SrCdF4 (P4/mmm)

SrCdF4 was built from SrCaF4 (P4/mmm; itself made from SrF2 by substitution) by replacing Ca by Cd.

GPAW relaxed the cell in PBEsol, with GPAW's PBE PAW data sets, plane waves to 600 eV, Gaussian smearing of 0.02 eV. That geometry also served for G0W0@PBE (VASP) and r2SCAN (Quantum ESPRESSO). A copy was also relaxed with the machine-learned potential PET-MAD-S 1.6.

Computing times, on virtual CPUs of a shared server
Method | k-points | One run
PBEsol (GPAW) | 6×6×4 | 66 s on 2 CPUs
r2SCAN (Quantum ESPRESSO) | 6×6×4 | not given
HSE06 (VASP) | 3×3×2 | not given
G0W0@PBE (VASP) | 3×3×2 | not given
PET-MAD-S 1.6 | n/a | under 1 s on 1 CPU
One run is the wall time to compute the 6-atom cell from scratch, at fixed geometry with those k-points, plus any analysis of its bands, orbitals and charges, which differs between methods.

A machine-learned potential finds that this structure, once disturbed, distorts and gains at least 11 meV per atom. The G0W0@PBE k-mesh misses a band edge, which was reached by a step of 0.24 eV along the PBEsol bands.

The crystal is tetragonal, P4/mmm (No. 123), with a = 3.932 Å, c = 5.593 Å. Its sites are F 4i (0, 1/2, 0.236); Cd 1a (0, 0, 0); Sr 1d (1/2, 1/2, 1/2). Sr has 8 F at 2.46 Å; Cd has 8 F at 2.37 Å.

Property | Method and value
Band gap (eV) | PBEsol gives 3.98, G0W0@PBE gives 6.97, r2SCAN gives 4.73
Formation energy (eV/atom) | PBEsol gives −3.023, PET-MAD-S 1.6 gives −3.374
Volume per atom (Å³) | PBEsol gives 14.41, PET-MAD-S 1.6 gives 14.51
Bulk modulus (GPa) | PET-MAD-S 1.6 gives 90
Highest TO phonon at Γ (cm⁻¹) | PBEsol gives 380, PET-MAD-S 1.6 gives 380

In PBEsol the gap is indirect; the valence edge is mainly F p.

At 0 K, PBEsol finds no imaginary vibration at the zone centre, though PET-MAD-S 1.6 finds it unstable, with imaginary vibration in a supercell of 48 atoms (down to 59i cm⁻¹).